Relaxed structures: CuInSe2

In CuInSe2, one Cu atom in 8 was replaced by Au or Hg. All runs used one cell of 32 atoms, in which the atoms and the lattice relaxed.

CuInSe2 (I-42d), relaxed in PBEsol+D3 (SIESTA):
{"group": "I-42d", "cell": {"a": 5.747, "c": 11.633}, "sites": [["Cu", "4a", 0, 0, 0], ["In", "4b", 0, 0, 0.5], ["Se", "8d", 0.2175, 0.25, 0.125]]}

Au substituting for Cu in CuInSe2 (I-42d), 1 in 8, relaxed in r2SCAN (VASP):
{"group": "I-4", "cell": {"a": 8.252, "c": 23.449}, "sites": [["Au", "2a", 0, 0, 0], ["Cu", "2b", 0, 0, 0.5], ["Cu", "2c", 0, 0.5, 0.25], ["Cu", "2d", 0, 0.5, 0.75], ["Cu", "8g", 0.242, 0.753, 0.6272], ["In", "4e", 0, 0, 0.2474], ["In", "4f", 0, 0.5, 0.0002], ["In", "8g", 0.2471, 0.7526, 0.3742], ["Se", "8g", 0.0134, 0.2669, 0.8131], ["Se", "8g", 0.014, 0.7647, 0.5621], ["Se", "8g", 0.0142, 0.2613, 0.3105], ["Se", "8g", 0.0178, 0.7517, 0.0676]]}

Au substituting for Cu in CuInSe2 (I-42d), 1 in 8, relaxed in PBEsol (GPAW):
{"group": "I-4", "cell": {"a": 8.2, "c": 23.302}, "sites": [["Au", "2a", 0, 0, 0], ["Cu", "2b", 0, 0, 0.5], ["Cu", "2c", 0, 0.5, 0.25], ["Cu", "2d", 0, 0.5, 0.75], ["Cu", "8g", 0.2415, 0.7531, 0.6273], ["In", "4e", 0, 0, 0.2473], ["In", "4f", 0, 0.5, 0.0002], ["In", "8g", 0.2471, 0.7526, 0.3742], ["Se", "8g", 0.0147, 0.2685, 0.8131], ["Se", "8g", 0.0153, 0.7662, 0.562], ["Se", "8g", 0.0155, 0.2627, 0.3104], ["Se", "8g", 0.0195, 0.753, 0.0677]]}

Au substituting for Cu in CuInSe2 (I-42d), 1 in 8, relaxed in PBEsol+D3 (SIESTA):
{"group": "I-4", "cell": {"a": 8.16, "c": 23.406}, "sites": [["Au", "2a", 0, 0, 0], ["Cu", "2b", 0, 0, 0.5], ["Cu", "2c", 0, 0.5, 0.25], ["Cu", "2d", 0, 0.5, 0.75], ["Cu", "8g", 0.2407, 0.7523, 0.6273], ["In", "4e", 0, 0, 0.2467], ["In", "4f", 0, 0.5, 0.0002], ["In", "8g", 0.2453, 0.753, 0.3742], ["Se", "8g", 0.0136, 0.2692, 0.8134], ["Se", "8g", 0.0155, 0.7662, 0.5619], ["Se", "8g", 0.0166, 0.2621, 0.3101], ["Se", "8g", 0.0196, 0.7527, 0.068]]}

Hg substituting for Cu in CuInSe2 (I-42d), 1 in 8, relaxed in r2SCAN (VASP):
{"group": "I-4", "cell": {"a": 8.296, "c": 23.602}, "sites": [["Cu", "2b", 0, 0, 0.5], ["Cu", "2c", 0, 0.5, 0.25], ["Cu", "2d", 0, 0.5, 0.75], ["Cu", "8g", 0.2392, 0.753, 0.6279], ["Hg", "2a", 0, 0, 0], ["In", "4e", 0, 0, 0.2467], ["In", "4f", 0, 0.5, 0.5016], ["In", "8g", 0.2419, 0.2458, 0.6279], ["Se", "8g", 0.0139, 0.2681, 0.8131], ["Se", "8g", 0.0145, 0.7663, 0.5621], ["Se", "8g", 0.0154, 0.2612, 0.3098], ["Se", "8g", 0.0162, 0.7437, 0.07]]}

Hg substituting for Cu in CuInSe2 (I-42d), 1 in 8, relaxed in PBEsol (GPAW):
{"group": "I-4", "cell": {"a": 8.24, "c": 23.439}, "sites": [["Cu", "2b", 0, 0, 0.5], ["Cu", "2c", 0, 0.5, 0.25], ["Cu", "2d", 0, 0.5, 0.75], ["Cu", "8g", 0.2395, 0.7529, 0.6278], ["Hg", "2a", 0, 0, 0], ["In", "4e", 0, 0, 0.2472], ["In", "4f", 0, 0.5, 0.5022], ["In", "8g", 0.242, 0.2466, 0.6278], ["Se", "8g", 0.0156, 0.2692, 0.8129], ["Se", "8g", 0.0159, 0.7684, 0.5622], ["Se", "8g", 0.0163, 0.2634, 0.3101], ["Se", "8g", 0.0176, 0.7449, 0.0698]]}

Hg substituting for Cu in CuInSe2 (I-42d), 1 in 8, relaxed in PBEsol+D3 (SIESTA):
{"group": "I-4", "cell": {"a": 8.201, "c": 23.54}, "sites": [["Cu", "2b", 0, 0, 0.5], ["Cu", "2c", 0, 0.5, 0.25], ["Cu", "2d", 0, 0.5, 0.75], ["Cu", "8g", 0.2405, 0.7511, 0.6274], ["Hg", "2a", 0, 0, 0], ["In", "4e", 0, 0, 0.2467], ["In", "4f", 0, 0.5, 0.5026], ["In", "8g", 0.2412, 0.2442, 0.6281], ["Se", "8g", 0.0146, 0.2697, 0.813], ["Se", "8g", 0.0162, 0.7459, 0.0695], ["Se", "8g", 0.0163, 0.7693, 0.5623], ["Se", "8g", 0.0189, 0.2629, 0.3098]]}
